Relaxed structures from a DFT study of P on Ga's site in GaAs (F-43m)

They can include metastable forms, forms that only their symmetry keeps from distorting, and reference structures, such as a clean host or a free molecule. Many lattices were held, and may come from another functional.

A supercell with the defect (32 As, 31 Ga and 1 P atoms, charge +2), relaxed in r2SCAN:
64
Lattice="0 11.3437 0 -11.3437 0 0 0 0 11.3437" pbc="T T T"
Ga -5.672 -0.001 0.001
P 0 0 0
Ga -5.672 5.671 0.001
Ga -0.001 5.671 0.001
Ga -2.847 2.846 0.059
Ga -8.498 8.497 0.059
As -9.964 1.38 1.379
As -4.274 1.422 1.421
As -7.104 4.24 1.42
As -1.421 4.275 1.421
As -9.921 7.07 1.421
As -4.239 7.105 1.42
As -7.069 9.922 1.421
As -1.379 9.965 1.379
Ga -2.847 0.058 2.847
Ga -5.679 2.844 2.845
Ga -0.059 2.846 2.847
Ga -8.499 5.665 2.845
Ga -2.845 5.678 2.845
Ga -11.285 8.497 2.847
Ga -5.666 8.498 2.845
Ga -8.498 11.284 2.847
As -7.104 1.421 4.239
As -9.923 4.24 4.239
As -1.42 7.105 4.239
As -4.239 9.924 4.239
As -1.421 1.422 4.274
As -4.257 4.258 4.257
As -7.086 7.087 4.257
As -9.921 9.922 4.274
Ga -5.672 -0.001 5.672
Ga -0.001 -0.001 5.672
Ga -8.499 2.844 5.666
Ga -2.845 2.844 5.679
Ga -5.672 5.671 5.672
Ga -0.001 5.671 5.672
Ga -8.499 8.498 5.679
Ga -2.845 8.498 5.666
As -9.921 1.422 7.069
As -4.239 1.421 7.104
As -1.42 4.24 7.104
As -7.086 4.258 7.086
As -9.923 7.105 7.104
As -4.257 7.087 7.086
As -7.104 9.924 7.104
As -1.421 9.922 7.069
Ga -8.498 0.058 8.497
Ga -11.285 2.846 8.498
Ga -5.666 2.844 8.499
Ga -8.499 5.678 8.499
Ga -2.845 5.665 8.499
Ga -5.679 8.498 8.499
Ga -0.059 8.497 8.498
Ga -2.847 11.284 8.498
As -7.069 1.422 9.921
As -4.239 4.24 9.923
As -9.921 4.275 9.921
As -7.104 7.105 9.923
As -1.421 7.07 9.921
As -4.274 9.922 9.921
As -1.379 1.38 9.964
As -9.964 9.965 9.964
Ga -8.498 2.846 11.285
Ga -2.847 8.497 11.285

A supercell with the defect (108 As, 107 Ga and 1 P atoms, charge +2), relaxed in r2SCAN:
216
Lattice="0 17.0155 0 -17.0155 0 0 0 0 17.0155" pbc="T T T"
Ga -11.321 0.001 -0.001
Ga -5.695 -0.001 0.001
P -0.002 -0.001 0.002
Ga -8.507 2.84 -0.001
Ga -5.663 5.663 0.005
Ga 0.001 5.695 -0.001
Ga -14.176 8.509 -0.001
Ga -2.84 8.507 0
Ga -0.001 11.32 0.001
Ga -11.353 11.353 0.005
Ga -8.508 14.176 0
Ga -2.846 2.846 0.063
Ga -14.169 14.169 0.063
As -15.637 1.379 1.374
As -9.92 1.42 1.419
As -4.281 1.421 1.423
As -12.782 4.233 1.42
As -7.093 4.256 1.418
As -1.422 4.281 1.422
As -15.596 7.095 1.419
As -9.933 7.083 1.416
As -4.257 7.093 1.418
As -12.759 9.922 1.418
As -7.085 9.931 1.417
As -1.421 9.92 1.421
As -15.595 12.735 1.423
As -9.923 12.758 1.418
As -4.236 12.78 1.423
As -12.735 15.594 1.422
As -7.096 15.595 1.421
As -1.38 15.636 1.38
Ga -8.508 0 2.84
Ga -2.849 0.06 2.849
Ga -11.341 2.832 2.832
Ga -0.063 2.846 2.846
Ga -14.183 5.675 2.832
Ga -8.511 5.675 2.837
Ga -11.341 8.504 2.837
Ga -5.676 8.51 2.837
Ga 0 8.507 2.84
Ga -8.505 11.34 2.837
Ga -2.834 11.339 2.834
Ga -16.955 14.167 2.849
Ga -5.676 14.181 2.834
Ga -14.169 16.953 2.846
Ga -5.69 2.851 2.852
Ga -2.852 5.69 2.852
Ga -14.164 11.326 2.852
Ga -11.326 14.164 2.852
As -12.783 1.42 4.232
As -15.595 4.232 4.232
As -1.423 12.78 4.236
As -4.236 15.592 4.236
As -7.094 1.417 4.257
As -1.423 1.421 4.281
As -9.93 4.251 4.252
As -4.259 4.258 4.259
As -12.764 7.086 4.252
As -7.093 7.091 4.254
As -1.418 7.093 4.257
As -15.599 9.922 4.257
As -9.925 9.923 4.254
As -4.254 9.927 4.254
As -12.757 12.756 4.259
As -7.088 12.762 4.254
As -15.595 15.593 4.281
As -9.923 15.597 4.257
Ga -5.664 0.006 5.664
Ga -0.001 -0.001 5.695
Ga -14.183 2.833 5.673
Ga -8.511 2.837 5.675
Ga -2.852 2.851 5.69
Ga -11.343 5.672 5.671
Ga -5.678 5.677 5.678
Ga -0.005 5.663 5.663
Ga -14.178 8.504 5.675
Ga -8.508 8.507 5.674
Ga -2.837 8.51 5.676
Ga -11.338 11.338 5.678
Ga -5.673 11.342 5.673
Ga -17.009 11.351 5.664
Ga -14.164 14.164 5.69
Ga -8.505 14.178 5.676
Ga -2.834 14.181 5.676
Ga -11.353 17.01 5.663
As -15.596 1.42 7.094
As -9.933 1.415 7.082
As -4.257 1.417 7.094
As -12.764 4.252 7.085
As -7.092 4.253 7.092
As -1.418 4.256 7.093
As -15.6 7.083 7.082
As -9.927 7.089 7.089
As -4.254 7.091 7.093
As -12.763 9.924 7.092
As -7.091 9.925 7.091
As -1.417 9.931 7.085
As -15.599 12.759 7.094
As -9.925 12.761 7.093
As -4.254 12.762 7.088
As -12.759 15.598 7.093
As -7.085 15.599 7.085
As -1.421 15.595 7.096
Ga -14.176 0.001 8.507
Ga -8.508 0.002 8.508
Ga -2.84 0 8.508
Ga -11.339 2.838 8.503
Ga -5.675 2.837 8.511
Ga 0.001 2.84 8.507
Ga -14.177 5.676 8.503
Ga -8.507 5.674 8.507
Ga -2.837 5.675 8.511
Ga -17.014 8.508 8.508
Ga -11.341 8.509 8.507
Ga -5.674 8.507 8.508
Ga -14.178 11.341 8.511
Ga -8.508 11.342 8.508
Ga -2.837 11.34 8.505
Ga -11.341 14.179 8.511
Ga -5.676 14.178 8.505
Ga 0 14.176 8.508
As -12.758 1.418 9.921
As -7.082 1.415 9.933
As -1.419 1.42 9.92
As -15.597 4.258 9.921
As -9.923 4.254 9.923
As -4.252 4.251 9.93
As -12.762 7.093 9.923
As -7.089 7.089 9.927
As -1.416 7.083 9.933
As -15.6 9.933 9.933
As -9.927 9.926 9.927
As -4.254 9.923 9.925
As -12.764 12.764 9.93
As -7.093 12.761 9.925
As -1.418 12.758 9.923
As -15.596 15.596 9.92
As -9.933 15.6 9.933
As -4.257 15.597 9.923
Ga 0.001 0.001 11.321
Ga -8.503 2.838 11.339
Ga -2.832 2.832 11.341
Ga -14.161 2.854 11.323
Ga -11.336 5.68 11.336
Ga -5.671 5.672 11.343
Ga -14.177 8.513 11.339
Ga -8.507 8.509 11.341
Ga -2.837 8.504 11.341
Ga -11.343 11.344 11.343
Ga -5.678 11.338 11.338
Ga -14.183 14.183 11.341
Ga -8.511 14.179 11.341
Ga -2.852 14.164 11.326
Ga -11.351 0.008 11.351
Ga -17.008 5.664 11.351
Ga -0.005 11.353 11.353
Ga -5.663 17.01 11.353
As -15.591 1.424 12.732
As -1.422 15.594 12.735
As -9.921 1.418 12.758
As -4.232 1.42 12.783
As -1.42 4.233 12.782
As -12.754 4.261 12.754
As -7.085 4.252 12.764
As -15.597 7.095 12.758
As -9.923 7.093 12.762
As -4.252 7.086 12.764
As -12.764 9.931 12.764
As -7.092 9.924 12.763
As -1.418 9.922 12.759
As -15.595 12.784 12.783
As -9.93 12.764 12.764
As -4.259 12.756 12.757
As -12.782 15.595 12.782
As -7.093 15.598 12.759
Ga -8.507 0.001 14.176
Ga -14.166 0.066 14.166
Ga -16.95 2.849 14.166
Ga -5.673 2.833 14.183
Ga -11.323 2.854 14.161
Ga -14.161 5.693 14.161
Ga -8.503 5.676 14.177
Ga -2.832 5.675 14.183
Ga -11.339 8.513 14.177
Ga -5.675 8.504 14.178
Ga 0.001 8.509 14.176
Ga -14.183 11.343 14.183
Ga -8.511 11.341 14.178
Ga -2.852 11.326 14.164
Ga -11.341 14.183 14.183
Ga -5.69 14.164 14.164
Ga -0.063 14.169 14.169
Ga -2.846 16.953 14.169
As -12.732 1.424 15.591
As -7.094 1.42 15.596
As -1.374 1.379 15.637
As -4.232 4.232 15.595
As -15.591 4.283 15.591
As -9.921 4.258 15.597
As -12.758 7.095 15.597
As -7.082 7.083 15.6
As -1.419 7.095 15.596
As -15.596 9.921 15.596
As -9.933 9.933 15.6
As -4.257 9.922 15.599
As -1.423 12.735 15.595
As -12.783 12.784 15.595
As -7.094 12.759 15.599
As -15.637 15.642 15.637
As -9.92 15.596 15.596
As -4.281 15.593 15.595
Ga -14.166 2.849 16.95
Ga -11.351 5.664 17.008
Ga -8.508 8.508 17.014
Ga -5.664 11.351 17.009
Ga -2.849 14.167 16.955

A supercell with the defect (32 As, 31 Ga and 1 P atoms, charge +2), relaxed in HSE06 with r2SCAN's correction to the forces for the k-mesh:
64
Lattice="0 11.3332 0 -11.3332 0 0 0 0 11.3332" pbc="T T T"
Ga -5.667 0 0
P 0 0.001 0
Ga -5.667 5.666 0.001
Ga 0 5.666 0
Ga -2.844 2.843 0.059
Ga -8.49 8.489 0.059
As -9.958 1.375 1.375
As -4.27 1.421 1.42
As -7.097 4.236 1.418
As -1.42 4.271 1.42
As -9.912 7.064 1.42
As -4.235 7.099 1.418
As -7.063 9.913 1.42
As -1.375 9.959 1.375
Ga -2.843 0.058 2.843
Ga -5.674 2.842 2.842
Ga -0.059 2.844 2.844
Ga -8.491 5.659 2.842
Ga -2.842 5.673 2.842
Ga -11.275 8.49 2.843
Ga -5.66 8.491 2.842
Ga -8.49 11.274 2.844
As -7.097 1.419 4.236
As -9.914 4.236 4.236
As -1.418 7.099 4.235
As -4.235 9.915 4.235
As -1.42 1.421 4.27
As -4.253 4.253 4.253
As -7.08 7.081 4.253
As -9.912 9.913 4.27
Ga 0 0 5.667
Ga -8.492 2.842 5.66
Ga -2.842 2.842 5.674
Ga -5.667 5.666 5.667
Ga -0.001 5.666 5.667
Ga -8.491 8.491 5.674
Ga -2.842 8.491 5.66
Ga -5.667 11.332 5.667
As -9.913 1.421 7.063
As -4.236 1.419 7.097
As -1.418 4.236 7.097
As -7.08 4.253 7.08
As -9.914 7.098 7.097
As -4.253 7.081 7.08
As -7.097 9.915 7.097
As -1.42 9.913 7.063
Ga -8.49 0.058 8.49
Ga -11.275 2.843 8.49
Ga -5.661 2.841 8.492
Ga -8.492 5.673 8.492
Ga -2.842 5.659 8.491
Ga -5.674 8.491 8.491
Ga -0.059 8.489 8.49
Ga -2.844 11.274 8.49
As -7.063 1.42 9.913
As -4.236 4.236 9.914
As -9.913 4.27 9.913
As -7.097 7.098 9.914
As -1.42 7.064 9.912
As -4.27 9.913 9.912
As -1.375 1.375 9.958
As -9.958 9.958 9.958
Ga -8.49 2.843 11.275
Ga -2.843 8.49 11.275

A supercell with the defect (32 As, 31 Ga and 1 P atoms, charge +2), relaxed in PBEsol with r2SCAN's correction to the forces for the k-mesh:
64
Lattice="0 11.3667 0 -11.3667 0 0 0 0 11.3667" pbc="T T T"
Ga -5.684 0 0
P -0.001 0 0.001
Ga -5.684 5.683 0
Ga 0 5.682 0
Ga -2.849 2.848 0.058
Ga -8.518 8.517 0.058
As -9.985 1.382 1.381
As -4.284 1.425 1.424
As -7.119 4.247 1.423
As -1.425 4.284 1.425
As -9.942 7.083 1.424
As -4.247 7.119 1.422
As -7.082 9.942 1.424
As -1.38 9.986 1.38
Ga -2.85 0.057 2.85
Ga -0.058 2.848 2.849
Ga -11.309 8.517 2.849
Ga -8.518 11.308 2.849
Ga -5.69 2.85 2.851
Ga -8.517 5.676 2.851
Ga -2.851 5.69 2.851
Ga -5.677 8.515 2.851
As -7.119 1.423 4.246
As -9.944 4.248 4.247
As -1.422 7.119 4.247
As -4.247 9.944 4.247
As -1.424 1.425 4.284
As -4.265 4.266 4.266
As -7.101 7.101 4.266
As -9.942 9.943 4.284
Ga -5.684 0 5.684
Ga 0 0 5.684
Ga -8.516 2.851 5.676
Ga -2.851 2.85 5.69
Ga -5.683 5.683 5.683
Ga 0 5.683 5.684
Ga -8.517 8.515 5.69
Ga -2.851 8.515 5.677
As -9.941 1.426 7.082
As -4.247 1.423 7.119
As -1.423 4.247 7.119
As -7.1 4.267 7.1
As -9.944 7.12 7.119
As -4.265 7.101 7.101
As -7.119 9.944 7.119
As -1.424 9.942 7.082
Ga -8.518 0.057 8.518
Ga -11.309 2.849 8.518
Ga -5.676 2.851 8.516
Ga -8.516 5.691 8.516
Ga -2.851 5.676 8.517
Ga -5.69 8.515 8.516
Ga -0.058 8.517 8.518
Ga -2.849 11.308 8.518
As -7.082 1.426 9.941
As -4.247 4.248 9.944
As -9.941 4.285 9.941
As -7.119 7.12 9.944
As -1.424 7.083 9.942
As -4.284 9.943 9.942
As -1.381 1.382 9.985
As -9.985 9.986 9.985
Ga -8.518 2.849 11.309
Ga -2.85 8.517 11.309
